BaFe2HfO6 (R32)

This crystal was built from SrFe2HfO6 (R32; itself made from LaAlO3 by substitution) by replacing Sr by Ba.

Structure relaxed by PBEsol in the program VASP. Relaxed separately: the machine-learned potential MACE-MPA-0.

Computing times, on virtual CPUs of a shared server
Method | k-points | One run
PBEsol (VASP) | 8×8×8 | 1.8 min on 6 CPUs
MACE-MPA-0 | n/a | under 1 s on 1 CPU
One run is the wall time to compute the 10-atom cell from scratch, at fixed geometry with those k-points, plus any analysis of its bands, orbitals and charges, which differs between methods.

A machine-learned potential finds that this structure, once disturbed, distorts and gains at least 140 meV per atom. The density of states is a broadened average over interpolated bands, and can be 20% or more from the value at the Fermi level itself. PBEsol often misses the gap of magnetic compounds like this one. Bulk BaFe2HfO6 was computed with parallel spins. At its relaxed geometry under PBEsol, one antiparallel start ends within 15 meV per magnetic atom, so the true order is left open.

The crystal is trigonal (R32). Its primitive cell in JSON:
{"lattice_angstrom": [[2.7083, 1.5637, 4.3763], [-2.7083, 1.5637, 4.3763], [0.0, -3.1273, 4.3763]], "species": ["O", "O", "O", "O", "O", "O", "Fe", "Fe", "Ba", "Hf"], "fractional": [[0.5391, 0.0, 0.4609], [0.0, 0.4609, 0.5391], [0.4609, 0.5391, 0.0], [0.8722, 0.5, 0.1278], [0.1278, 0.8722, 0.5], [0.5, 0.1278, 0.8722], [0.7465, 0.7465, 0.7465], [0.2535, 0.2535, 0.2535], [0.0, 0.0, 0.0], [0.5, 0.5, 0.5]]}

At 0 K, MACE-MPA-0 finds it unstable, with imaginary vibration at the zone centre (down to 232i cm⁻¹).

Method | Formation energy (eV/atom) | Spin moment per atom (μB) | Volume per atom (Å³) | Density of states at E_F (states/eV per atom)
PBEsol | −2.127 | 0.61 | 11.12 | 0.45
MACE-MPA-0 | n/a | n/a | 12.43 | n/a

It has no band gap in PBEsol, and the states at the Fermi level are mainly Fe d.